Relaxed structures: Hf2WPd

In Hf2WPd, a fraction x of the Pd atoms was replaced by Au. Every composition used one cell of 12 atoms with 3 of these sites, and the atoms and the lattice relaxed.

Hf2WPd (Cmmm), relaxed in PBEsol (our DFT code):
{"group": "Cmmm", "cell": {"a": 4.658, "b": 4.66, "c": 6.545}, "sites": [["Hf", "4k", 0, 0, 0.2433], ["Pd", "2c", 0, 0.5, 0.5], ["W", "2b", 0, 0.5, 0]]}

Hf2WPd (Cmmm), relaxed in SOGGA (VASP):
{"group": "Cmmm", "cell": {"a": 4.643, "b": 4.646, "c": 6.518}, "sites": [["Hf", "4k", 0, 0, 0.244], ["Pd", "2c", 0, 0.5, 0.5], ["W", "2b", 0, 0.5, 0]]}

Hf2WPd (Cmmm), relaxed in r2SCAN+D3(BJ) (our DFT code):
{"group": "Cmmm", "cell": {"a": 4.668, "b": 4.673, "c": 6.563}, "sites": [["Hf", "4k", 0, 0, 0.2433], ["Pd", "2c", 0, 0.5, 0.5], ["W", "2b", 0, 0.5, 0]]}

Hf2WPd (Cmmm), relaxed in HISS (our DFT code):
{"group": "Cmmm", "cell": {"a": 4.7, "b": 4.7, "c": 6.604}, "sites": [["Hf", "4k", 0, 0, 0.2413], ["Pd", "2c", 0, 0.5, 0.5], ["W", "2b", 0, 0.5, 0]]}

Hf6W3Pd2Au (Cmmm), relaxed in PBEsol (our DFT code):
{"group": "Cmmm", "cell": {"a": 4.682, "b": 14.051, "c": 6.558}, "sites": [["Au", "2c", 0, 0.5, 0.5], ["Hf", "4k", 0, 0, 0.2393], ["Hf", "8n", 0, 0.3319, 0.2412], ["Pd", "4j", 0, 0.1672, 0.5], ["W", "2b", 0, 0.5, 0], ["W", "4i", 0, 0.1665, 0]]}

Hf6W3Pd2Au (Cmmm), relaxed in SOGGA (VASP):
{"group": "Cmmm", "cell": {"a": 4.669, "b": 14.012, "c": 6.524}, "sites": [["Au", "2c", 0, 0.5, 0.5], ["Hf", "4k", 0, 0, 0.2402], ["Hf", "8n", 0, 0.3319, 0.2421], ["Pd", "4j", 0, 0.1671, 0.5], ["W", "2b", 0, 0.5, 0], ["W", "4i", 0, 0.1664, 0]]}

Hf6W3Pd2Au (Cmmm), relaxed in r2SCAN+D3(BJ) (our DFT code):
{"group": "Cmmm", "cell": {"a": 4.696, "b": 14.086, "c": 6.574}, "sites": [["Au", "2c", 0, 0.5, 0.5], ["Hf", "4k", 0, 0, 0.2392], ["Hf", "8n", 0, 0.3319, 0.241], ["Pd", "4j", 0, 0.1673, 0.5], ["W", "2b", 0, 0.5, 0], ["W", "4i", 0, 0.1664, 0]]}

Hf6W3Pd2Au (Cmmm), relaxed in HISS (our DFT code):
{"group": "Cmmm", "cell": {"a": 4.72, "b": 14.158, "c": 6.634}, "sites": [["Au", "2c", 0, 0.5, 0.5], ["Hf", "4k", 0, 0, 0.2373], ["Hf", "8n", 0, 0.3318, 0.2391], ["Pd", "4j", 0, 0.1665, 0.5], ["W", "2b", 0, 0.5, 0], ["W", "4i", 0, 0.1664, 0]]}

Hf6W3Pd2Au (Cmmm), relaxed in HSE06 (our DFT code):
{"group": "Cmmm", "cell": {"a": 4.724, "b": 14.166, "c": 6.638}, "sites": [["Au", "2c", 0, 0.5, 0.5], ["Hf", "4k", 0, 0, 0.2372], ["Hf", "8n", 0, 0.3319, 0.2391], ["Pd", "4j", 0, 0.1668, 0.5], ["W", "2b", 0, 0.5, 0], ["W", "4i", 0, 0.1665, 0]]}

Hf6W3PdAu2 (Cmmm), relaxed in PBEsol (our DFT code):
{"group": "Cmmm", "cell": {"a": 4.706, "b": 14.131, "c": 6.564}, "sites": [["Au", "4j", 0, 0.1662, 0.5], ["Hf", "4k", 0, 0, 0.2392], ["Hf", "8n", 0, 0.3347, 0.238], ["Pd", "2c", 0, 0.5, 0.5], ["W", "2b", 0, 0.5, 0], ["W", "4i", 0, 0.1668, 0]]}

Hf6W3PdAu2 (Cmmm), relaxed in r2SCAN+D3(BJ) (our DFT code):
{"group": "Cmmm", "cell": {"a": 4.719, "b": 14.169, "c": 6.582}, "sites": [["Au", "4j", 0, 0.166, 0.5], ["Hf", "4k", 0, 0, 0.2393], ["Hf", "8n", 0, 0.3346, 0.2381], ["Pd", "2c", 0, 0.5, 0.5], ["W", "2b", 0, 0.5, 0], ["W", "4i", 0, 0.1668, 0]]}

Hf2WAu (Cmmm), relaxed in r2SCAN (our DFT code):
{"group": "Cmmm", "cell": {"a": 4.763, "b": 4.77, "c": 6.627}, "sites": [["Au", "2c", 0, 0.5, 0.5], ["Hf", "4k", 0, 0, 0.2359], ["W", "2b", 0, 0.5, 0]]}

Hf2WAu (Cmmm), relaxed in PBEsol (our DFT code):
{"group": "Cmmm", "cell": {"a": 4.738, "b": 4.743, "c": 6.548}, "sites": [["Au", "2c", 0, 0.5, 0.5], ["Hf", "4k", 0, 0, 0.2366], ["W", "2b", 0, 0.5, 0]]}

Hf2WAu (Cmmm), relaxed in SOGGA (VASP):
{"group": "Cmmm", "cell": {"a": 4.724, "b": 4.729, "c": 6.511}, "sites": [["Au", "2c", 0, 0.5, 0.5], ["Hf", "4k", 0, 0, 0.2377], ["W", "2b", 0, 0.5, 0]]}

Hf2WAu (Cmmm), relaxed in r2SCAN+D3(BJ) (our DFT code):
{"group": "Cmmm", "cell": {"a": 4.745, "b": 4.752, "c": 6.585}, "sites": [["Au", "2c", 0, 0.5, 0.5], ["Hf", "4k", 0, 0, 0.2364], ["W", "2b", 0, 0.5, 0]]}

Hf2WAu (Cmmm), relaxed in HISS (our DFT code):
{"group": "Cmmm", "cell": {"a": 4.77, "b": 4.772, "c": 6.655}, "sites": [["Au", "2c", 0, 0.5, 0.5], ["Hf", "4k", 0, 0, 0.235], ["W", "2b", 0, 0.5, 0]]}

Hf2WAu (Cmmm), relaxed in HSE06 (our DFT code):
{"group": "Cmmm", "cell": {"a": 4.765, "b": 4.773, "c": 6.679}, "sites": [["Au", "2c", 0, 0.5, 0.5], ["Hf", "4k", 0, 0, 0.2343], ["W", "2b", 0, 0.5, 0]]}
